Relaxed structures: CdHg2ZnTe4

One point defect at a time was put into CdHg2ZnTe4: Cd vacancy; Cd-on-Hg antisite (site 1 of 2); Te interstitial. The perfect cell has 32 atoms. Its lattice was held, and the atoms relaxed.

CdHg2ZnTe4 (P1), relaxed in r2SCAN:
32
Lattice="-7.5724 -6.8341 -0.01 -6.2059 2.278 -7.7915 1.3665 -9.1121 -7.7815" pbc="T T T"
Cd -8.989 -11.391 -13.682
Te -6.188 -6.833 -13.267
Hg -5.529 -9.11 -11.674
Hg -5.529 -4.554 -11.674
Te -10.306 -11.39 -11.195
Te -2.733 -9.112 -11.185
Te -10.306 -6.834 -11.195
Hg -9.589 -9.111 -9.686
Hg -2.017 -6.833 -9.676
Hg -9.589 -4.555 -9.686
Te -6.817 -13.669 -9.118
Te -6.817 -9.113 -9.118
Te -6.817 -4.557 -9.118
Zn -6.219 -11.391 -7.794
Zn 1.354 -9.113 -7.784
Zn -6.219 -6.835 -7.794
Zn -6.219 -2.279 -7.794
Te -3.611 -11.392 -7.33
Te -3.611 -6.836 -7.33
Te -11.183 -4.558 -7.34
Te -3.611 -2.279 -7.33
Cd -2.783 -9.113 -5.891
Cd -10.356 -6.835 -5.901
Cd -2.783 -4.557 -5.891
Te -7.554 -11.389 -5.485
Te -7.554 -6.833 -5.485
Te -7.554 -2.277 -5.485
Hg -6.896 -9.11 -3.893
Hg -6.896 -4.554 -3.893
Te -4.1 -4.556 -3.403
Hg -3.383 -2.277 -1.895
Te -0.611 -2.279 -1.327

CdHg2ZnTe4 (P1), relaxed in PBEsol:
32
Lattice="-7.5036 -6.7708 -0.009 -6.1486 2.2569 -7.7194 1.3551 -9.0277 -7.7104" pbc="T T T"
Cd -8.899 -11.286 -13.554
Te -6.128 -6.77 -13.14
Hg -5.482 -9.026 -11.565
Hg -5.482 -4.512 -11.565
Te -10.214 -11.284 -11.095
Te -2.711 -9.027 -11.086
Te -10.214 -6.77 -11.095
Hg -9.504 -9.027 -9.599
Hg -2 -6.77 -9.59
Hg -9.504 -4.513 -9.599
Te -6.755 -13.543 -9.036
Te -6.755 -9.029 -9.036
Te -6.755 -4.515 -9.036
Zn -6.162 -11.286 -7.722
Zn 1.341 -9.029 -7.713
Zn -6.162 -6.772 -7.722
Zn -6.162 -2.258 -7.722
Te -3.572 -11.286 -7.262
Te -3.572 -6.772 -7.262
Te -11.076 -4.515 -7.271
Te -3.572 -2.258 -7.262
Cd -2.751 -9.029 -5.835
Cd -10.254 -6.772 -5.843
Cd -2.751 -4.515 -5.835
Te -7.483 -11.284 -5.429
Te -7.483 -6.77 -5.429
Te -7.483 -2.256 -5.429
Hg -6.838 -9.026 -3.854
Hg -6.838 -4.512 -3.854
Te -4.066 -4.513 -3.375
Hg -3.355 -2.256 -1.879
Te -0.607 -2.258 -1.316

CdHg2ZnTe4 (P1), relaxed in r2SCAN+D3(BJ):
32
Lattice="-7.5278 -6.7892 -0.0105 -6.1699 2.2631 -7.7435 1.3579 -9.0522 -7.7329" pbc="T T T"
Cd -8.934 -11.317 -13.598
Te -6.151 -6.788 -13.185
Hg -5.499 -9.05 -11.601
Hg -5.499 -4.524 -11.601
Te -10.246 -11.315 -11.127
Te -2.718 -9.052 -11.116
Te -10.246 -6.789 -11.127
Hg -9.533 -9.051 -9.625
Hg -2.005 -6.788 -9.614
Hg -9.533 -4.525 -9.625
Te -6.776 -13.579 -9.061
Te -6.776 -9.053 -9.061
Te -6.776 -4.527 -9.061
Zn -6.184 -11.316 -7.748
Zn 1.343 -9.053 -7.738
Zn -6.184 -6.79 -7.748
Zn -6.184 -2.264 -7.748
Te -3.593 -11.317 -7.284
Te -3.593 -6.791 -7.284
Te -11.12 -4.528 -7.294
Te -3.593 -2.265 -7.284
Cd -2.764 -9.054 -5.855
Cd -10.292 -6.791 -5.865
Cd -2.764 -4.528 -5.855
Te -7.509 -11.314 -5.452
Te -7.509 -6.788 -5.452
Te -7.509 -2.262 -5.452
Hg -6.857 -9.05 -3.868
Hg -6.857 -4.524 -3.868
Te -4.076 -4.526 -3.383
Hg -3.363 -2.262 -1.881
Te -0.606 -2.264 -1.318

A neutral Cd vacancy in CdHg2ZnTe4 (P1), 32-atom cell, relaxed in r2SCAN:
31
Lattice="-7.5724 -6.8341 -0.01 -6.2059 2.278 -7.7915 1.3665 -9.1121 -7.7815" pbc="T T T"
Cd -8.994 -11.394 -13.67
Te -6.182 -6.802 -13.263
Hg -5.531 -9.111 -11.699
Hg -5.511 -4.392 -11.724
Te -10.296 -11.368 -11.157
Te -2.729 -9.1 -11.15
Te -10.288 -6.853 -11.176
Hg -9.628 -4.431 -9.771
Hg -9.681 -9.097 -9.485
Hg -2.117 -6.823 -9.509
Te -6.82 -13.665 -9.129
Te -6.829 -9.097 -9.115
Te -6.825 -4.551 -9.142
Zn -6.156 -6.836 -7.778
Zn -6.167 -2.277 -7.808
Zn -6.246 -11.38 -7.727
Te -3.601 -11.385 -7.356
Te -11.167 -4.576 -7.374
Te -3.598 -6.613 -7.153
Te -3.608 -2.485 -7.142
Cd -2.797 -9.035 -5.942
Cd -10.369 -6.908 -5.927
Te -7.778 -11.394 -5.557
Te -7.548 -6.836 -5.468
Te -7.544 -2.308 -5.473
Hg -6.857 -9.253 -4.012
Hg -6.743 -4.575 -3.842
Te -3.934 -4.564 -3.72
Hg -3.424 -2.416 -1.981
Te -0.603 -2.308 -1.373
Zn -0.032 -0.022 -0.024

A neutral Cd vacancy in CdHg2ZnTe4 (P1), 32-atom cell, relaxed in PBEsol:
31
Lattice="-7.5036 -6.7708 -0.009 -6.1486 2.2569 -7.7194 1.3551 -9.0277 -7.7104" pbc="T T T"
Cd -8.908 -11.29 -13.545
Te -6.13 -6.74 -13.137
Hg -5.478 -9.026 -11.581
Hg -5.476 -4.361 -11.623
Te -10.212 -11.255 -11.056
Te -10.205 -6.798 -11.077
Te -2.7 -9.012 -11.045
Hg -9.545 -4.391 -9.702
Hg -9.593 -9.012 -9.393
Hg -2.088 -6.748 -9.426
Te -6.766 -4.508 -9.06
Te -6.75 -13.535 -9.05
Te -6.764 -9.007 -9.024
Zn -6.084 -6.764 -7.702
Zn -6.093 -2.263 -7.729
Zn -6.201 -11.272 -7.642
Te -3.566 -11.279 -7.292
Te -11.056 -4.538 -7.312
Te -3.542 -6.507 -7.062
Te -3.552 -2.51 -7.043
Cd -2.778 -8.943 -5.893
Cd -10.277 -6.854 -5.876
Te -7.756 -11.287 -5.502
Te -7.479 -6.774 -5.413
Te -7.471 -2.287 -5.417
Hg -6.813 -9.164 -3.967
Hg -6.672 -4.533 -3.815
Te -3.875 -4.522 -3.732
Hg -3.393 -2.397 -1.971
Te -0.598 -2.294 -1.358
Zn -0.031 -0.021 -0.026

A neutral Cd-on-Hg antisite (site 1 of 2) in CdHg2ZnTe4 (P1), 32-atom cell, relaxed in r2SCAN:
32
Lattice="-7.5724 -6.8341 -0.01 -6.2059 2.278 -7.7915 1.3665 -9.1121 -7.7815" pbc="T T T"
Cd -8.987 -11.391 -13.682
Te -6.187 -6.836 -13.264
Hg -5.53 -9.111 -11.673
Hg -5.532 -4.554 -11.676
Te -10.307 -11.388 -11.196
Te -2.732 -9.113 -11.186
Te -10.306 -6.833 -11.196
Hg -9.588 -9.109 -9.687
Hg -2.016 -6.832 -9.681
Hg -9.591 -4.555 -9.686
Te -6.813 -13.669 -9.121
Te -6.815 -9.113 -9.116
Te -6.818 -4.556 -9.119
Zn -6.22 -11.394 -7.791
Zn 1.352 -9.111 -7.782
Zn -6.217 -6.835 -7.794
Zn -6.22 -2.278 -7.793
Te -3.611 -11.392 -7.328
Te -3.608 -6.835 -7.333
Te -11.183 -4.558 -7.338
Te -3.61 -2.279 -7.331
Cd -2.783 -9.112 -5.892
Cd -10.353 -6.837 -5.902
Cd -2.783 -4.557 -5.89
Te -7.555 -11.387 -5.484
Te -7.551 -6.827 -5.482
Te -7.552 -2.285 -5.481
Hg -6.898 -9.11 -3.891
Cd -6.895 -4.555 -3.895
Te -4.107 -4.556 -3.406
Hg -3.385 -2.279 -1.894
Te -0.613 -2.278 -1.326

A neutral Cd-on-Hg antisite (site 1 of 2) in CdHg2ZnTe4 (P1), 32-atom cell, relaxed in PBEsol:
32
Lattice="-7.5036 -6.7708 -0.009 -6.1486 2.2569 -7.7194 1.3551 -9.0277 -7.7104" pbc="T T T"
Cd -8.901 -11.287 -13.553
Te -6.129 -6.773 -13.139
Hg -5.474 -9.028 -11.568
Hg -5.478 -4.511 -11.571
Te -10.213 -11.281 -11.091
Te -2.706 -9.029 -11.083
Te -10.211 -6.769 -11.092
Hg -9.501 -9.024 -9.593
Hg -1.998 -6.768 -9.59
Hg -9.505 -4.511 -9.594
Te -6.751 -13.543 -9.041
Te -6.752 -9.029 -9.038
Te -6.755 -4.514 -9.041
Zn -6.166 -11.287 -7.722
Zn 1.337 -9.029 -7.714
Zn -6.163 -6.77 -7.725
Zn -6.165 -2.257 -7.724
Te -3.575 -11.287 -7.258
Te -3.572 -6.772 -7.263
Te -11.079 -4.516 -7.268
Te -3.575 -2.258 -7.261
Cd -2.753 -9.028 -5.835
Cd -10.255 -6.773 -5.844
Cd -2.755 -4.515 -5.833
Te -7.486 -11.28 -5.429
Te -7.482 -6.763 -5.429
Te -7.483 -2.263 -5.428
Hg -6.831 -9.024 -3.857
Cd -6.834 -4.513 -3.86
Te -4.073 -4.514 -3.375
Hg -3.357 -2.259 -1.874
Te -0.607 -2.258 -1.32

A neutral Te interstitial in CdHg2ZnTe4 (P1), 32-atom cell, relaxed in r2SCAN:
33
Lattice="-7.5724 -6.8341 -0.01 -6.2059 2.278 -7.7915 1.3665 -9.1121 -7.7815" pbc="T T T"
Cd -8.959 -11.521 -13.6
Te -6.191 -6.928 -13.334
Hg -5.231 -9.134 -11.94
Hg -5.449 -4.566 -11.893
Te -10.421 -6.683 -11.333
Te -10.322 -11.345 -11.152
Te -2.573 -9.1 -11.189
Te -6.778 -10.423 -9.978
Hg -10.183 -8.868 -9.716
Hg -1.952 -6.758 -9.672
Hg -9.606 -4.533 -9.626
Te -6.812 -4.552 -9.331
Te -6.797 -14.046 -9.104
Te -7.68 -8.578 -8.201
Zn -6.03 -11.819 -7.884
Zn -6.336 -2.403 -7.935
Zn -6.157 -6.544 -7.765
Zn -6.211 1.953 -7.83
Te -3.599 -6.928 -7.372
Te -3.503 -11.554 -7.327
Te -11.199 -4.649 -7.323
Te -3.816 -2.375 -7.214
Cd -10.314 -6.927 -5.95
Cd -2.735 -4.664 -5.96
Cd -2.792 -9.237 -5.936
Te -7.499 -11.436 -5.661
Te -7.545 -2.394 -5.623
Te -7.557 -6.652 -5.426
Hg -6.992 -9.078 -4.131
Hg -6.838 -4.451 -3.784
Te -4.046 -4.578 -3.449
Hg -3.368 -2.31 -1.93
Te -0.586 -2.443 -1.474

A neutral Te interstitial in CdHg2ZnTe4 (P1), 32-atom cell, relaxed in PBEsol:
33
Lattice="-7.5036 -6.7708 -0.009 -6.1486 2.2569 -7.7194 1.3551 -9.0277 -7.7104" pbc="T T T"
Cd -8.885 -11.408 -13.472
Te -6.122 -6.843 -13.204
Hg -5.208 -9.038 -11.812
Hg -5.386 -4.497 -11.769
Te -10.318 -6.614 -11.237
Te -2.559 -9.002 -11.092
Te -10.209 -11.208 -11.035
Te -6.759 -10.374 -9.926
Hg -10.013 -8.752 -9.6
Hg -1.941 -6.689 -9.594
Hg -9.537 -4.477 -9.559
Te -6.763 -4.531 -9.256
Te -6.74 -13.927 -9.025
Te -7.59 -8.563 -8.05
Zn -6.284 -2.404 -7.863
Zn -5.968 -11.712 -7.822
Zn -6.153 1.922 -7.755
Zn -6.096 -6.499 -7.701
Te -3.462 -11.438 -7.265
Te -3.553 -6.857 -7.302
Te -11.093 -4.595 -7.259
Te -3.781 -2.348 -7.15
Cd -2.747 -9.143 -5.887
Cd -10.228 -6.857 -5.899
Cd -2.703 -4.608 -5.91
Te -7.425 -11.32 -5.616
Te -7.481 -2.368 -5.558
Te -7.492 -6.618 -5.383
Hg -6.923 -9.01 -4.058
Hg -6.794 -4.418 -3.757
Te -4.021 -4.525 -3.433
Hg -3.348 -2.277 -1.929
Te -0.592 -2.437 -1.459

A neutral Te interstitial in CdHg2ZnTe4 (P1), 32-atom cell, relaxed in r2SCAN+D3(BJ):
33
Lattice="-7.5278 -6.7892 -0.0105 -6.1699 2.2631 -7.7435 1.3579 -9.0522 -7.7329" pbc="T T T"
Cd -8.907 -11.456 -13.505
Te -6.161 -6.888 -13.253
Hg -5.184 -9.05 -11.83
Hg -5.426 -4.535 -11.838
Te -10.366 -6.625 -11.264
Te -10.272 -11.265 -11.079
Te -2.536 -9.029 -11.116
Te -6.76 -10.355 -9.929
Hg -10.144 -8.799 -9.653
Hg -1.921 -6.695 -9.604
Hg -9.556 -4.496 -9.55
Te -6.774 -4.534 -9.29
Te -6.745 -13.962 -9.047
Te -7.648 -8.523 -8.138
Zn -6.307 -2.402 -7.896
Zn -5.996 -11.738 -7.843
Zn -6.176 1.923 -7.781
Zn -6.118 -6.504 -7.72
Te -3.484 -11.491 -7.284
Te -3.578 -6.905 -7.334
Te -11.139 -4.628 -7.266
Te -3.804 -2.382 -7.161
Cd -2.779 -9.195 -5.893
Cd -10.245 -6.905 -5.922
Cd -2.712 -4.659 -5.929
Te -7.451 -11.35 -5.635
Te -7.5 -2.354 -5.592
Te -7.508 -6.582 -5.394
Hg -6.96 -9.001 -4.115
Hg -6.79 -4.386 -3.759
Te -4.015 -4.546 -3.431
Hg -3.344 -2.288 -1.916
Te -0.576 -2.438 -1.474
